Relaxed structures: ZrMn2

In ZrMn2, every Mn atom was replaced by V, Cr, Fe or Co. Each began in the structure of ZrMn2, and the atoms and the lattice relaxed within its symmetry.

ZrV2 (Fd-3m), held on the lattice of ZrMn2, relaxed in PBEsol (Quantum ESPRESSO):
{"group": "Fd-3m", "origin": 2, "cell": {"a": 6.927}, "sites": [["V", "16d", 0, 0, 0.5], ["Zr", "8a", 0.125, 0.125, 0.125]]}
